Crystal record: Pb3HgSTe3 (R3m)

Pb3HgSTe3 was derived from Pb3CdSTe3 (R3m; itself made from PbTe by substitution) by replacing Cd by Hg.

Method
We optimised the atoms and lattice with plane-wave HSE06 in our DFT code, keeping the symmetry. For comparison we relaxed it with r2SCAN (our DFT code) and the machine-learned potential PET-OMAD-S.

Computing times, on virtual CPUs of a shared AMD EPYC server
Method | k-points | One run
HSE06 (our DFT code) | 6×6×6 | 76 s on 8 CPUs
HSE06 (VASP) | 4×4×4 | not given
r2SCAN (our DFT code) | 6×6×6 | 76 s on 1 CPU
TPSS (VASP) | 6×6×6 | not given
HLE17 (VASP) | 6×6×6 | not given
r2SCAN0 (our DFT code) | 4×4×4 | 92 s on 4 CPUs
PET-OMAD-S | n/a | under 1 s on 1 CPU
One run is the wall time to compute the 8-atom cell from scratch, at fixed geometry with those k-points, plus any analysis of its bands, orbitals and charges, which differs between methods. Semilocal runs correct the energies, forces and stresses of HSE06 (VASP) and r2SCAN0 (our DFT code) for a coarse k-mesh, and a single run's time leaves them out.

A machine-learned potential finds that this structure, once disturbed, distorts and gains at least 28 meV per atom. Spin-orbit coupling is left out of the properties listed below, though the crystal holds Hg, Pb and Te. The formation energy's elemental references include the S8 molecule. A review of the runs doubts the band gap and volume per atom from r2SCAN0 (our DFT code), as this method may have relaxed the cell to another structure than the given one.

Structure
data_Pb3HgSTe3
_symmetry_space_group_name_H-M 'R3m'
_symmetry_Int_Tables_number 160
_cell_length_a 4.442
_cell_length_b 4.442
_cell_length_c 43.189
_cell_angle_alpha 90
_cell_angle_beta 90
_cell_angle_gamma 120
loop_
_atom_site_label
_atom_site_fract_x
_atom_site_fract_y
_atom_site_fract_z
S1 0 0 0.9984
Hg1 0 0 0.8772
Te1 0 0 0.249
Te2 0 0 0.5047
Te3 0 0 0.7474
Pb1 0 0 0.6284
Pb2 0 0 0.1261
Pb3 0 0 0.3689

Stability
At 0 K, PBEsol in our DFT code finds it unstable against strain.

Properties
Property | Method and value
Band gap (eV) | HSE06 gives 0.49, r2SCAN gives 0.28
Formation energy (eV/atom) | HSE06 gives −0.360, r2SCAN gives −0.405, PET-OMAD-S gives −0.312
Volume per atom (Å³) | HSE06 gives 30.75, r2SCAN gives 30.98, PET-OMAD-S gives 29.80
Highest TO phonon at Γ (cm⁻¹) | PET-OMAD-S gives 175

In HSE06 the gap is indirect; the valence edge is mainly Te p and Pb s. r2SCAN0 typically makes a semiconductor's gap 0.7 eV too wide. The hybrid r2SCAN0 in our DFT code disagrees on the band gap, giving 1.34 eV. Local-orbital LDA in the program CP2K disagrees on the band gap, giving 0.00 eV.